Relaxed structures: BaCuAlSi2

Films of BaCuAlSi2 with (100) faces were cut to different thicknesses. Each has the bulk's composition, and bare surfaces. The in-plane lattice was held at the bulk's, and all atoms relaxed.

BaCuAlSi2 (I-4m2), relaxed in r2SCAN+rVV10:
{"group": "I-4m2", "cell": {"a": 4.377, "c": 10.26}, "sites": [["Al", "2d", 0, 0.5, 0.75], ["Ba", "2a", 0, 0, 0], ["Cu", "2c", 0, 0.5, 0.25], ["Si", "4e", 0, 0, 0.3781]]}

The (100) surface of BaCuAlSi2 (I-4m2), 4.3 Å film, relaxed in r2SCAN:
10
Lattice="4.3913 0 0 0 10.2954 0 0 0 15.1695" pbc="T T F"
Ba 2.196 4.995 6.112
Al 0 7.933 6.414
Si 2.196 9.222 6.586
Si 2.196 1.287 6.692
Cu 0 2.302 6.93
Cu 2.196 7.449 8.24
Si 0 6.435 8.478
Si 0 4.074 8.584
Al 2.196 2.785 8.756
Ba 0 10.143 9.057

The (100) surface of BaCuAlSi2 (I-4m2), 4.3 Å film, relaxed in PBEsol:
10
Lattice="4.344 0 0 0 10.1808 0 0 0 15.1695" pbc="T T F"
Ba 2.172 4.929 6.147
Al 0 7.806 6.385
Si 2.172 9.118 6.588
Si 2.172 1.295 6.663
Cu 0 2.304 6.913
Cu 2.172 7.394 8.257
Si 0 6.386 8.506
Si 0 4.027 8.581
Al 2.172 2.716 8.784
Ba 0 10.02 9.023

The (100) surface of BaCuAlSi2 (I-4m2), 4.3 Å film, relaxed in r2SCAN+rVV10:
10
Lattice="4.3764 0 0 0 10.2605 0 0 0 15.1695" pbc="T T F"
Ba 2.188 4.965 6.107
Al 0 7.899 6.401
Si 2.188 9.194 6.577
Si 2.188 1.29 6.689
Cu 0 2.303 6.938
Cu 2.188 7.433 8.231
Si 0 6.42 8.48
Si 0 4.064 8.592
Al 2.188 2.769 8.769
Ba 0 10.095 9.063

The (100) surface of BaCuAlSi2 (I-4m2), 6.5 Å film, relaxed in r2SCAN:
15
Lattice="4.3913 0 0 0 10.2954 0 0 0 17.3391" pbc="T T F"
Ba 2.196 5.102 6.251
Si 2.196 1.293 6.42
Al 0 7.799 6.365
Si 2.196 9.111 6.542
Cu 0 2.396 6.862
Al 2.196 2.507 8.67
Si 0 4.034 8.67
Si 0 6.473 8.67
Cu 2.196 7.727 8.67
Ba 0 10.223 8.67
Cu 0 2.396 10.477
Si 2.196 9.111 10.797
Si 2.196 1.293 10.919
Al 0 7.799 10.974
Ba 2.196 5.102 11.088

The (100) surface of BaCuAlSi2 (I-4m2), 6.5 Å film, relaxed in PBEsol:
15
Lattice="4.344 0 0 0 10.1808 0 0 0 17.3391" pbc="T T F"
Ba 2.172 5.041 6.308
Si 2.172 1.285 6.418
Al 0 7.697 6.378
Si 2.172 9.009 6.572
Cu 0 2.375 6.859
Al 2.172 2.477 8.67
Si 0 3.99 8.67
Si 0 6.411 8.67
Cu 2.172 7.641 8.67
Ba 0 10.112 8.67
Cu 0 2.375 10.48
Si 2.172 9.009 10.768
Si 2.172 1.285 10.921
Ba 2.172 5.041 11.032
Al 0 7.697 10.961

The (100) surface of BaCuAlSi2 (I-4m2), 6.5 Å film, relaxed in r2SCAN+rVV10:
15
Lattice="4.3764 0 0 0 10.2605 0 0 0 17.3391" pbc="T T F"
Ba 2.188 5.077 6.253
Si 2.188 1.291 6.419
Al 0 7.77 6.366
Si 2.188 9.081 6.544
Cu 0 2.391 6.866
Al 2.188 2.501 8.67
Si 0 4.022 8.67
Si 0 6.453 8.67
Cu 2.188 7.7 8.67
Ba 0 10.188 8.67
Cu 0 2.391 10.473
Si 2.188 9.081 10.795
Si 2.188 1.291 10.92
Al 0 7.77 10.973
Ba 2.188 5.077 11.086

The (100) surface of BaCuAlSi2 (I-4m2), 8.7 Å film, relaxed in r2SCAN:
20
Lattice="4.3913 0 0 0 10.2954 0 0 0 19.5086" pbc="T T F"
Ba 2.196 5.114 6.243
Si 2.196 1.267 6.435
Al 0 7.879 6.417
Si 2.196 9.101 6.574
Cu 0 2.319 6.786
Al 2.196 2.545 8.62
Si 0 3.949 8.574
Si 0 6.453 8.551
Cu 2.196 7.727 8.745
Ba 0 10.271 8.76
Ba 2.196 5.123 10.748
Cu 0 2.58 10.764
Al 0 7.692 10.889
Si 2.196 9.097 10.935
Si 2.196 1.305 10.958
Cu 2.196 7.466 12.723
Si 0 3.953 12.935
Al 2.196 2.731 13.092
Si 0 6.415 13.073
Ba 0 10.262 13.265

The (100) surface of BaCuAlSi2 (I-4m2), 8.7 Å film, relaxed in PBEsol:
20
Lattice="4.344 0 0 0 10.1808 0 0 0 19.5086" pbc="T T F"
Ba 2.172 5.044 6.309
Si 2.172 1.267 6.447
Al 0 7.773 6.426
Si 2.172 8.999 6.617
Cu 0 2.311 6.804
Al 2.172 2.512 8.645
Si 0 3.91 8.605
Si 0 6.377 8.564
Cu 2.172 7.642 8.758
Ba 0 10.159 8.757
Cu 0 2.551 10.751
Ba 2.172 5.068 10.751
Si 2.172 1.287 10.945
Al 0 7.602 10.864
Si 2.172 9 10.904
Cu 2.172 7.401 12.705
Si 0 3.909 12.892
Al 2.172 2.683 13.083
Si 0 6.358 13.062
Ba 0 10.134 13.2

The (100) surface of BaCuAlSi2 (I-4m2), 8.7 Å film, relaxed in r2SCAN+rVV10:
20
Lattice="4.3764 0 0 0 10.2605 0 0 0 19.5086" pbc="T T F"
Ba 2.188 5.086 6.247
Si 2.188 1.268 6.437
Al 0 7.849 6.416
Si 2.188 9.072 6.577
Cu 0 2.318 6.796
Al 2.188 2.536 8.626
Si 0 3.938 8.583
Si 0 6.43 8.553
Cu 2.188 7.701 8.747
Ba 0 10.236 8.759
Ba 2.188 5.106 10.75
Cu 0 2.57 10.761
Al 0 7.666 10.882
Si 2.188 9.068 10.925
Si 2.188 1.3 10.956
Cu 2.188 7.448 12.713
Si 0 3.941 12.932
Al 2.188 2.719 13.092
Si 0 6.398 13.072
Ba 0 10.216 13.261
